Relaxed structures: SiGe

In SiGe, every Ge atom was replaced by C or Sn. Each began in the structure of SiGe, and the atoms and the lattice relaxed within its symmetry.

SiGe (R3m), relaxed in PBEsol (VASP):
{"group": "R3m", "cell": {"a": 3.922, "c": 47.971}, "sites": [["Ge", "3a", 0, 0, 0.1512], ["Ge", "3a", 0, 0, 0.2981], ["Ge", "3a", 0, 0, 0.3492], ["Ge", "3a", 0, 0, 0.7002], ["Ge", "3a", 0, 0, 0.7514], ["Si", "3a", 0, 0, 0.1012], ["Si", "3a", 0, 0, 0.5012], ["Si", "3a", 0, 0, 0.5502], ["Si", "3a", 0, 0, 0.8992], ["Si", "3a", 0, 0, 0.9482]]}

SiC (R3m), unstable to distortion according to a learned potential, relaxed in PBEsol (VASP):
{"group": "R3m", "cell": {"a": 2.967, "c": 41.72}, "sites": [["C", "3a", 0, 0, 0.2603], ["C", "3a", 0, 0, 0.297], ["C", "3a", 0, 0, 0.6435], ["C", "3a", 0, 0, 0.6803], ["C", "3a", 0, 0, 0.8656], ["Si", "3a", 0, 0, 0.0302], ["Si", "3a", 0, 0, 0.0862], ["Si", "3a", 0, 0, 0.4599], ["Si", "3a", 0, 0, 0.5165], ["Si", "3a", 0, 0, 0.9105]]}

SiSn (R3m), relaxed in PBEsol (VASP):
{"group": "R3m", "cell": {"a": 4.222, "c": 52.11}, "sites": [["Si", "3a", 0, 0, 0.0587], ["Si", "3a", 0, 0, 0.1039], ["Si", "3a", 0, 0, 0.4492], ["Si", "3a", 0, 0, 0.4943], ["Si", "3a", 0, 0, 0.894], ["Sn", "3a", 0, 0, 0.2441], ["Sn", "3a", 0, 0, 0.298], ["Sn", "3a", 0, 0, 0.6549], ["Sn", "3a", 0, 0, 0.7089], ["Sn", "3a", 0, 0, 0.8442]]}
